Relaxed structures: Sc3SiTe2

In Sc3SiTe2, every Si atom was replaced by Ge or Sn. Each began in the structure of Sc3SiTe2, and the atoms and the lattice relaxed within its symmetry.

Sc3SiTe2 (Immm), relaxed in PBEsol (our DFT code):
{"group": "Immm", "cell": {"a": 3.986, "b": 5.645, "c": 12.232}, "sites": [["Sc", "2a", 0, 0, 0], ["Sc", "4i", 0, 0, 0.3566], ["Si", "2d", 0, 0.5, 0], ["Te", "4j", 0, 0.5, 0.3256]]}

Sc3SiTe2 (Immm), relaxed in N12 (VASP):
{"group": "Immm", "cell": {"a": 3.939, "b": 5.566, "c": 12.193}, "sites": [["Sc", "2a", 0, 0, 0], ["Sc", "4i", 0, 0, 0.3584], ["Si", "2d", 0, 0.5, 0], ["Te", "4j", 0, 0.5, 0.3249]]}

Sc3SiTe2 (Immm), relaxed in HSE06 (our DFT code):
{"group": "Immm", "cell": {"a": 4.026, "b": 5.686, "c": 12.394}, "sites": [["Sc", "2a", 0, 0, 0], ["Sc", "4i", 0, 0, 0.3585], ["Si", "2d", 0, 0.5, 0], ["Te", "4j", 0, 0.5, 0.3259]]}

Sc3SiTe2 (Immm), relaxed in rev-vdW-DF2 (CP2K):
{"group": "Immm", "cell": {"a": 4.032, "b": 5.7, "c": 12.352}, "sites": [["Sc", "2a", 0, 0, 0], ["Sc", "4i", 0, 0, 0.3581], ["Si", "2d", 0, 0.5, 0], ["Te", "4j", 0, 0.5, 0.3261]]}

Sc3GeTe2 (Immm), relaxed in PBEsol (our DFT code):
{"group": "Immm", "cell": {"a": 4.006, "b": 5.665, "c": 12.223}, "sites": [["Ge", "2d", 0, 0.5, 0], ["Sc", "2a", 0, 0, 0], ["Sc", "4i", 0, 0, 0.3552], ["Te", "4j", 0, 0.5, 0.3262]]}

Sc3GeTe2 (Immm), relaxed in N12 (VASP):
{"group": "Immm", "cell": {"a": 3.977, "b": 5.614, "c": 12.164}, "sites": [["Ge", "2d", 0, 0.5, 0], ["Sc", "2a", 0, 0, 0], ["Sc", "4i", 0, 0, 0.3553], ["Te", "4j", 0, 0.5, 0.3258]]}

Sc3GeTe2 (Immm), relaxed in HSE06 (our DFT code):
{"group": "Immm", "cell": {"a": 4.047, "b": 5.707, "c": 12.385}, "sites": [["Ge", "2d", 0, 0.5, 0], ["Sc", "2a", 0, 0, 0], ["Sc", "4i", 0, 0, 0.3568], ["Te", "4j", 0, 0.5, 0.3264]]}

Sc3SnTe2 (Immm), relaxed in PBEsol (our DFT code):
{"group": "Immm", "cell": {"a": 4.109, "b": 5.801, "c": 12.352}, "sites": [["Sc", "2a", 0, 0, 0], ["Sc", "4i", 0, 0, 0.34], ["Sn", "2d", 0, 0.5, 0], ["Te", "4j", 0, 0.5, 0.3313]]}

Sc3SnTe2 (Immm), relaxed in N12 (VASP):
{"group": "Immm", "cell": {"a": 4.07, "b": 5.764, "c": 12.294}, "sites": [["Sc", "2a", 0, 0, 0], ["Sc", "4i", 0, 0, 0.3384], ["Sn", "2d", 0, 0.5, 0], ["Te", "4j", 0, 0.5, 0.3319]]}

Sc3SnTe2 (Immm), relaxed in HSE06 (our DFT code):
{"group": "Immm", "cell": {"a": 4.16, "b": 5.847, "c": 12.494}, "sites": [["Sc", "2a", 0, 0, 0], ["Sc", "4i", 0, 0, 0.3424], ["Sn", "2d", 0, 0.5, 0], ["Te", "4j", 0, 0.5, 0.3306]]}

Sc3SnTe2 (Immm), relaxed in rev-vdW-DF2 (CP2K):
{"group": "Immm", "cell": {"a": 4.16, "b": 5.874, "c": 12.512}, "sites": [["Sc", "2a", 0, 0, 0], ["Sc", "4i", 0, 0, 0.3402], ["Sn", "2d", 0, 0.5, 0], ["Te", "4j", 0, 0.5, 0.3315]]}

Sc3GeTe2 (Immm), held on the lattice of Sc3SiTe2, relaxed in r2SCAN (our DFT code):
{"group": "Immm", "cell": {"a": 4.043, "b": 5.716, "c": 12.427}, "sites": [["Ge", "2d", 0, 0.5, 0], ["Sc", "2a", 0, 0, 0], ["Sc", "4i", 0, 0, 0.3571], ["Te", "4j", 0, 0.5, 0.3267]]}

Sc3GeTe2 (Immm), held on the lattice of Sc3SiTe2, relaxed in PBEsol (our DFT code):
{"group": "Immm", "cell": {"a": 3.986, "b": 5.645, "c": 12.232}, "sites": [["Ge", "2d", 0, 0.5, 0], ["Sc", "2a", 0, 0, 0], ["Sc", "4i", 0, 0, 0.3551], ["Te", "4j", 0, 0.5, 0.3261]]}

Sc3GeTe2 (Immm), held on the lattice of Sc3SiTe2, relaxed in N12 (VASP):
{"group": "Immm", "cell": {"a": 3.939, "b": 5.566, "c": 12.192}, "sites": [["Ge", "2d", 0, 0.5, 0], ["Sc", "2a", 0, 0, 0], ["Sc", "4i", 0, 0, 0.3553], ["Te", "4j", 0, 0.5, 0.3256]]}

Sc3GeTe2 (Immm), held on the lattice of Sc3SiTe2, relaxed in HSE06 (our DFT code):
{"group": "Immm", "cell": {"a": 4.025, "b": 5.686, "c": 12.397}, "sites": [["Ge", "2d", 0, 0.5, 0], ["Sc", "2a", 0, 0, 0], ["Sc", "4i", 0, 0, 0.3568], ["Te", "4j", 0, 0.5, 0.3263]]}
